Relaxed structures: Li4HF3

One point defect at a time was put into Li4HF3: H vacancy; F vacancy. The perfect cell has 32 atoms. Its lattice was held, and the atoms relaxed.

Li4HF3 (Pm-3m), relaxed in PBEsol+D3(BJ) (SIESTA):
{"group": "Pm-3m", "cell": {"a": 3.964}, "sites": [["F", "3d", 0, 0, 0.5], ["H", "1b", 0.5, 0.5, 0.5], ["Li", "1a", 0, 0, 0], ["Li", "3c", 0, 0.5, 0.5]]}

A neutral H vacancy in Li4HF3 (Pm-3m), 32-atom cell, spin-polarized, relaxed in HSE06 (VASP):
{"group": "Im-3m", "cell": {"a": 8.016}, "sites": [["F", "24h", 0, 0.2509, 0.2509], ["H", "6b", 0, 0, 0.5], ["Li", "8c", 0.25, 0.25, 0.25], ["Li", "12d", 0, 0.25, 0.5], ["Li", "12e", 0, 0, 0.2541]]}

A neutral H vacancy in Li4HF3 (Pm-3m), 32-atom cell, spin-polarized, relaxed in PBEsol (VASP):
{"group": "Im-3m", "cell": {"a": 8.009}, "sites": [["F", "24h", 0, 0.2509, 0.2509], ["H", "6b", 0, 0, 0.5], ["Li", "8c", 0.25, 0.25, 0.25], ["Li", "12d", 0, 0.25, 0.5], ["Li", "12e", 0, 0, 0.2544]]}

A neutral H vacancy in Li4HF3 (Pm-3m), 32-atom cell, spin-polarized, relaxed in r2SCAN (VASP):
{"group": "Im-3m", "cell": {"a": 7.962}, "sites": [["F", "24h", 0, 0.2507, 0.2507], ["H", "6b", 0, 0, 0.5], ["Li", "8c", 0.25, 0.25, 0.25], ["Li", "12d", 0, 0.25, 0.5], ["Li", "12e", 0, 0, 0.2534]]}

A neutral H vacancy in Li4HF3 (Pm-3m), 32-atom cell, spin-polarized, relaxed in PBEsol+D3(BJ) (SIESTA):
{"group": "Im-3m", "cell": {"a": 7.927}, "sites": [["F", "24h", 0, 0.2506, 0.2506], ["H", "6b", 0, 0, 0.5], ["Li", "8c", 0.25, 0.25, 0.25], ["Li", "12d", 0, 0.25, 0.5], ["Li", "12e", 0, 0, 0.2528]]}

A neutral F vacancy in Li4HF3 (Pm-3m), 32-atom cell, spin-polarized, relaxed in HSE06 (VASP):
{"group": "I4/mmm", "cell": {"a": 8.016, "c": 8.016}, "sites": [["F", "2b", 0, 0, 0.5], ["F", "4c", 0, 0.5, 0], ["F", "16n", 0, 0.251, 0.2518], ["H", "8h", 0.249, 0.249, 0], ["Li", "4d", 0, 0.5, 0.25], ["Li", "4e", 0, 0, 0.2537], ["Li", "8f", 0.25, 0.25, 0.25], ["Li", "8i", 0, 0.2559, 0], ["Li", "8j", 0, 0.2496, 0.5]]}

A neutral F vacancy in Li4HF3 (Pm-3m), 32-atom cell, spin-polarized, relaxed in PBEsol (VASP):
{"group": "I4/mmm", "cell": {"a": 8.009, "c": 8.009}, "sites": [["F", "2b", 0, 0, 0.5], ["F", "4c", 0, 0.5, 0], ["F", "16n", 0, 0.251, 0.2517], ["H", "8h", 0.249, 0.249, 0], ["Li", "4d", 0, 0.5, 0.25], ["Li", "4e", 0, 0, 0.2536], ["Li", "8f", 0.25, 0.25, 0.25], ["Li", "8i", 0, 0.2557, 0], ["Li", "8j", 0, 0.2496, 0.5]]}

A neutral F vacancy in Li4HF3 (Pm-3m), 32-atom cell, spin-polarized, relaxed in r2SCAN (VASP):
{"group": "I4/mmm", "cell": {"a": 7.962, "c": 7.962}, "sites": [["F", "2b", 0, 0, 0.5], ["F", "4c", 0, 0.5, 0], ["F", "16n", 0, 0.251, 0.2519], ["H", "8h", 0.2488, 0.2488, 0], ["Li", "4d", 0, 0.5, 0.25], ["Li", "4e", 0, 0, 0.2525], ["Li", "8f", 0.25, 0.25, 0.25], ["Li", "8i", 0, 0.2557, 0], ["Li", "8j", 0, 0.2495, 0.5]]}

A neutral F vacancy in Li4HF3 (Pm-3m), 32-atom cell, spin-polarized, relaxed in PBEsol+D3(BJ) (SIESTA):
{"group": "I4/mmm", "cell": {"a": 7.927, "c": 7.927}, "sites": [["F", "2b", 0, 0, 0.5], ["F", "4c", 0, 0.5, 0], ["F", "16n", 0, 0.2508, 0.2513], ["H", "8h", 0.2487, 0.2487, 0], ["Li", "4d", 0, 0.5, 0.25], ["Li", "4e", 0, 0, 0.2516], ["Li", "8f", 0.25, 0.25, 0.25], ["Li", "8i", 0, 0.2536, 0], ["Li", "8j", 0, 0.2498, 0.5]]}
